Relaxed structures: LiCaN

One point defect at a time was put into LiCaN: Ca-on-Li antisite; Ca vacancy. The perfect cell has 24 atoms. Its lattice was held, and the atoms relaxed.

A neutral Ca-on-Li antisite in LiCaN (Pnma), 24-atom cell, spin-polarized, relaxed in r2SCAN (VASP):
24
Lattice="0 -3.6475 5.5128 0 3.6475 5.5128 -8.4927 0 0" pbc="T T T"
N -7.513 -0.912 1.388
N -3.37 -0.912 1.43
Li -7.897 0.99 2.34
Ca -5.509 -0.912 2.66
Ca -0.87 -0.912 2.757
Ca -3.015 1.018 2.939
N -0.801 0.973 4.057
N -5.036 -2.753 4.244
N -5.036 0.93 4.244
Li -4.693 -0.912 5.184
Li -4.753 2.736 5.207
Ca -7.175 -2.731 5.354
Ca -7.175 0.908 5.354
Ca -1.349 2.736 5.508
Ca -1.308 -0.912 5.81
Li -3.797 -2.74 5.945
Li -3.797 0.916 5.945
N -7.609 -0.912 6.939
N -3.507 -0.912 6.856
Li -7.897 0.833 7.853
Ca -5.575 -0.912 8.157
Ca -3.015 0.806 8.452
Li -0.412 -0.912 8.605
N -0.801 0.85 9.57

A neutral Ca-on-Li antisite in LiCaN (Pnma), 24-atom cell, spin-polarized, relaxed in PBEsol (Quantum ESPRESSO):
24
Lattice="0 -3.6264 5.4809 0 3.6264 5.4809 -8.4037 0 0" pbc="T T T"
N -7.477 -0.907 1.378
N -3.282 -0.907 1.429
Li -7.787 0.982 2.365
Ca -5.459 -0.907 2.634
Ca -0.886 -0.907 2.765
Ca -2.994 1.021 2.944
N -0.794 0.963 4.048
N -5.003 -2.74 4.197
N -5.003 0.927 4.197
Li -4.604 -0.907 5.12
Li -4.712 2.72 5.157
Ca -7.095 -2.711 5.324
Ca -7.095 0.898 5.324
Ca -1.312 2.72 5.468
Ca -1.305 -0.907 5.732
Li -3.746 -2.734 5.913
Li -3.746 0.92 5.913
N -3.444 -0.907 6.828
N -7.569 -0.907 6.893
Li -7.787 0.831 7.846
Ca -5.529 -0.907 8.092
Ca -2.994 0.792 8.424
Li -0.426 -0.907 8.542
N -0.794 0.85 9.529

A neutral Ca vacancy in LiCaN (Pnma), 24-atom cell, spin-polarized, relaxed in r2SCAN (VASP):
23
Lattice="0 -3.6475 5.5128 0 3.6475 5.5128 -8.4927 0 0" pbc="T T T"
N -7.749 -0.912 1.488
N -3.439 -0.912 1.541
Li -7.957 0.869 2.484
Li -5.37 -0.912 2.918
Ca -2.892 0.888 3.008
Li -0.371 -0.912 3.234
N -0.754 -2.731 4.18
N -0.754 0.907 4.18
N -5.005 1.055 4.274
Li -4.589 2.736 5.44
Ca -7.119 -2.748 5.482
Ca -7.119 0.925 5.482
Ca -1.305 2.736 5.733
Li -4.009 -2.233 5.809
Ca -1.22 -0.912 5.783
Li -4.009 0.409 5.809
N -3.289 -0.912 7.044
N -7.631 -0.912 7.063
Li -7.957 0.955 7.997
Ca -5.53 -0.912 8.199
Ca -2.892 0.935 8.521
Li -0.376 -0.912 8.732
N -5.005 0.769 9.787

A neutral Ca vacancy in LiCaN (Pnma), 24-atom cell, spin-polarized, relaxed in PBEsol (Quantum ESPRESSO):
23
Lattice="0 -3.6264 5.4809 0 3.6264 5.4809 -8.4037 0 0" pbc="T T T"
N -7.714 -0.907 1.45
N -3.369 -0.907 1.522
Li -7.855 0.859 2.469
Li -5.248 -0.907 3.044
Ca -2.874 0.88 2.972
Li -0.423 -0.907 3.2
N -0.741 -2.71 4.161
N -0.741 0.897 4.161
N -4.967 1.036 4.229
Ca -7.036 -2.729 5.429
Ca -7.036 0.916 5.429
Li -4.523 2.72 5.401
Ca -1.336 2.72 5.702
Li -3.963 -2.239 5.783
Ca -1.213 -0.907 5.756
Li -3.963 0.426 5.783
N -7.551 -0.907 7.009
N -3.236 -0.907 7.014
Li -7.855 0.954 7.95
Ca -5.459 -0.907 8.158
Ca -2.874 0.933 8.453
Li -0.385 -0.907 8.683
N -4.967 0.777 9.71
